Relaxed structures: MgAg2AsS4

In MgAg2AsS4, one Ag atom in 8 (site 2 of 2) was replaced by Cd or Bi. All runs used one cell of 32 atoms, in which the atoms and the lattice relaxed.

MgAg2AsS4 (I-4), relaxed in r2SCAN:
{"group": "I-4", "cell": {"a": 5.818, "c": 10.925}, "sites": [["Ag", "2a", 0, 0, 0], ["Ag", "2c", 0, 0.5, 0.25], ["As", "2d", 0, 0.5, 0.75], ["Mg", "2b", 0, 0, 0.5], ["S", "8g", 0.2288, 0.7412, 0.6292]]}

MgAg2AsS4 (I-4), relaxed in PBEsol:
{"group": "I-4", "cell": {"a": 5.725, "c": 10.974}, "sites": [["Ag", "2a", 0, 0, 0], ["Ag", "2c", 0, 0.5, 0.25], ["As", "2d", 0, 0.5, 0.75], ["Mg", "2b", 0, 0, 0.5], ["S", "8g", 0.2363, 0.7415, 0.6291]]}

MgAg2AsS4 (I-4), relaxed in r2SCAN+SOC:
{"group": "I-4", "cell": {"a": 5.817, "c": 10.93}, "sites": [["Ag", "2a", 0, 0, 0], ["Ag", "2c", 0, 0.5, 0.25], ["As", "2d", 0, 0.5, 0.75], ["Mg", "2b", 0, 0, 0.5], ["S", "8g", 0.229, 0.7411, 0.6291]]}

MgAg2AsS4 (I-4), relaxed in HSE06:
{"group": "I-4", "cell": {"a": 5.826, "c": 10.993}, "sites": [["Ag", "2a", 0, 0, 0], ["Ag", "2c", 0, 0.5, 0.25], ["As", "2d", 0, 0.5, 0.75], ["Mg", "2b", 0, 0, 0.5], ["S", "8g", 0.2252, 0.7395, 0.6298]]}

Cd substituting for Ag (site 2 of 2) in MgAg2AsS4 (I-4), 1 in 8, relaxed in r2SCAN:
{"group": "I-4", "cell": {"a": 8.213, "c": 22.268}, "sites": [["Ag", "2b", 0, 0, 0.5], ["Ag", "2c", 0, 0.5, 0.25], ["Ag", "2d", 0, 0.5, 0.75], ["Ag", "8g", 0.2497, 0.2503, 0.3752], ["As", "4e", 0, 0, 0.2518], ["As", "4f", 0, 0.5, 0.0012], ["Cd", "2a", 0, 0, 0], ["Mg", "8g", 0.244, 0.2522, 0.1278], ["S", "8g", 0.0018, 0.2287, 0.1944], ["S", "8g", 0.0056, 0.2313, 0.6911], ["S", "8g", 0.0078, 0.7342, 0.4355], ["S", "8g", 0.0105, 0.751, 0.9336]]}

Cd substituting for Ag (site 2 of 2) in MgAg2AsS4 (I-4), 1 in 8, relaxed in PBEsol:
{"group": "I-4", "cell": {"a": 8.087, "c": 22.314}, "sites": [["Ag", "2b", 0, 0, 0.5], ["Ag", "2c", 0, 0.5, 0.25], ["Ag", "2d", 0, 0.5, 0.75], ["Ag", "8g", 0.2479, 0.2514, 0.3743], ["As", "4e", 0, 0, 0.2513], ["As", "4f", 0, 0.5, 0.0013], ["Cd", "2a", 0, 0, 0], ["Mg", "8g", 0.2464, 0.2528, 0.1276], ["S", "8g", 0.0003, 0.7655, 0.1929], ["S", "8g", 0.0016, 0.2369, 0.6908], ["S", "8g", 0.0047, 0.7402, 0.4365], ["S", "8g", 0.006, 0.7482, 0.9343]]}

Cd substituting for Ag (site 2 of 2) in MgAg2AsS4 (I-4), 1 in 8, relaxed in r2SCAN+SOC:
{"group": "I-4", "cell": {"a": 8.213, "c": 22.258}, "sites": [["Ag", "2b", 0, 0, 0.5], ["Ag", "2c", 0, 0.5, 0.25], ["Ag", "2d", 0, 0.5, 0.75], ["Ag", "8g", 0.2496, 0.2502, 0.3751], ["As", "4e", 0, 0, 0.2518], ["As", "4f", 0, 0.5, 0.0012], ["Cd", "2a", 0, 0, 0], ["Mg", "8g", 0.244, 0.2522, 0.1278], ["S", "8g", 0.0017, 0.2288, 0.1943], ["S", "8g", 0.0056, 0.2314, 0.691], ["S", "8g", 0.0078, 0.7342, 0.4356], ["S", "8g", 0.0105, 0.751, 0.9336]]}

Cd substituting for Ag (site 2 of 2) in MgAg2AsS4 (I-4), 1 in 8, relaxed in HSE06:
{"group": "I-4", "cell": {"a": 8.242, "c": 22.319}, "sites": [["Ag", "2b", 0, 0, 0.5], ["Ag", "2c", 0, 0.5, 0.25], ["Ag", "2d", 0, 0.5, 0.75], ["Ag", "8g", 0.2486, 0.2494, 0.8758], ["As", "4e", 0, 0, 0.2523], ["As", "4f", 0, 0.5, 0.0009], ["Cd", "2a", 0, 0, 0], ["Mg", "8g", 0.2422, 0.2517, 0.1275], ["S", "8g", 0.0029, 0.2257, 0.1953], ["S", "8g", 0.0072, 0.2283, 0.6911], ["S", "8g", 0.0083, 0.73, 0.4356], ["S", "8g", 0.0123, 0.7516, 0.9341]]}
